Relaxed structures: MoWN2

Biaxial strain was applied to MoWN2 in the (10-10) plane. Positive strain is tensile. The atoms and the rest of the lattice relaxed, so that the only stress is the imposed one.

MoWN2 (P3m1), -1% biaxial strain in the (10-10) plane, relaxed in PBE:
{"group": "Cm", "cell": {"a": 4.985, "b": 2.828, "c": 22.718, "beta": 90.03}, "sites": [["Mo", "2a", 0.0003, 0, 0.6254], ["Mo", "2a", 0.4995, 0.5, 0.1254], ["Mo", "2a", 0.4997, 0.5, 0.2489], ["Mo", "2a", 0.4999, 0.5, 0.8753], ["N", "2a", 0.1683, 0.5, 0.1873], ["N", "2a", 0.1688, 0.5, 0.9382], ["N", "2a", 0.1692, 0.5, 0.6882], ["N", "2a", 0.1697, 0.5, 0.4373], ["N", "2a", 0.3305, 0, 0.0622], ["N", "2a", 0.331, 0, 0.3124], ["N", "2a", 0.331, 0, 0.8123], ["N", "2a", 0.3315, 0, 0.5623], ["W", "2a", 0.0001, 0, 0.7503], ["W", "2a", 0.0003, 0, 0.374], ["W", "2a", 0.0006, 0, 0.5005], ["W", "2a", 0.4996, 0.5, 0.0003]]}

MoWN2 (P3m1), -0.5% biaxial strain in the (10-10) plane, relaxed in PBE:
{"group": "Cm", "cell": {"a": 4.966, "b": 2.843, "c": 22.832, "beta": 90.01}, "sites": [["Mo", "2a", 0.0002, 0, 0.6254], ["Mo", "2a", 0.4997, 0.5, 0.1254], ["Mo", "2a", 0.4998, 0.5, 0.2489], ["Mo", "2a", 0.4999, 0.5, 0.8753], ["N", "2a", 0.1675, 0.5, 0.1873], ["N", "2a", 0.1677, 0.5, 0.9382], ["N", "2a", 0.1679, 0.5, 0.6882], ["N", "2a", 0.1682, 0.5, 0.4373], ["N", "2a", 0.3319, 0, 0.0621], ["N", "2a", 0.3322, 0, 0.3124], ["N", "2a", 0.3322, 0, 0.8123], ["N", "2a", 0.3324, 0, 0.5622], ["W", "2a", 0.0001, 0, 0.7503], ["W", "2a", 0.0002, 0, 0.374], ["W", "2a", 0.0003, 0, 0.5005], ["W", "2a", 0.4998, 0.5, 0.0003]]}

MoWN2 (P3m1), +0.5% biaxial strain in the (10-10) plane, relaxed in PBE:
{"group": "Cm", "cell": {"a": 4.931, "b": 2.871, "c": 23.062, "beta": 90.01}, "sites": [["Mo", "2a", 0.0002, 0, 0.6254], ["Mo", "2a", 0.4997, 0.5, 0.1254], ["Mo", "2a", 0.4998, 0.5, 0.2489], ["Mo", "2a", 0.5, 0.5, 0.8753], ["N", "2a", 0.1653, 0.5, 0.0621], ["N", "2a", 0.1655, 0.5, 0.3125], ["N", "2a", 0.1656, 0.5, 0.8123], ["N", "2a", 0.1658, 0.5, 0.5621], ["N", "2a", 0.3341, 0, 0.1873], ["N", "2a", 0.3344, 0, 0.9382], ["N", "2a", 0.3346, 0, 0.6882], ["N", "2a", 0.3348, 0, 0.4373], ["W", "2a", 0.0001, 0, 0.7503], ["W", "2a", 0.0001, 0, 0.374], ["W", "2a", 0.0003, 0, 0.5005], ["W", "2a", 0.4998, 0.5, 0.0003]]}

MoWN2 (P3m1), +1% biaxial strain in the (10-10) plane, relaxed in PBE:
{"group": "Cm", "cell": {"a": 4.916, "b": 2.886, "c": 23.176, "beta": 90.02}, "sites": [["Mo", "2a", 0.0001, 0, 0.1246], ["Mo", "2a", 0.0003, 0, 0.7511], ["Mo", "2a", 0.0006, 0, 0.8745], ["Mo", "2a", 0.4997, 0.5, 0.3746], ["N", "2a", 0.1639, 0.5, 0.5627], ["N", "2a", 0.1643, 0.5, 0.3118], ["N", "2a", 0.1648, 0.5, 0.0618], ["N", "2a", 0.1652, 0.5, 0.8128], ["N", "2a", 0.3349, 0, 0.4379], ["N", "2a", 0.3354, 0, 0.1878], ["N", "2a", 0.3355, 0, 0.6874], ["N", "2a", 0.336, 0, 0.9381], ["W", "2a", 0.0003, 0, 0.9996], ["W", "2a", 0.4994, 0.5, 0.4995], ["W", "2a", 0.4998, 0.5, 0.626], ["W", "2a", 0.4998, 0.5, 0.2496]]}

MoWN2 (P3m1), +1% biaxial strain in the (10-10) plane, other dimensions held, relaxed in PBE:
{"group": "Cm", "cell": {"a": 4.948, "b": 2.886, "c": 23.176, "beta": 90.0}, "sites": [["Mo", "2a", 0.0002, 0, 0.3746], ["Mo", "2a", 0.4997, 0.5, 0.8746], ["Mo", "2a", 0.4998, 0.5, 0.7511], ["Mo", "2a", 0.5, 0.5, 0.1247], ["N", "2a", 0.165, 0.5, 0.938], ["N", "2a", 0.1653, 0.5, 0.6873], ["N", "2a", 0.1654, 0.5, 0.1878], ["N", "2a", 0.1657, 0.5, 0.438], ["N", "2a", 0.3342, 0, 0.8127], ["N", "2a", 0.3345, 0, 0.0617], ["N", "2a", 0.3348, 0, 0.3117], ["N", "2a", 0.3351, 0, 0.5627], ["W", "2a", 0.0001, 0, 0.2497], ["W", "2a", 0.0001, 0, 0.626], ["W", "2a", 0.0004, 0, 0.4995], ["W", "2a", 0.4998, 0.5, 0.9997]]}
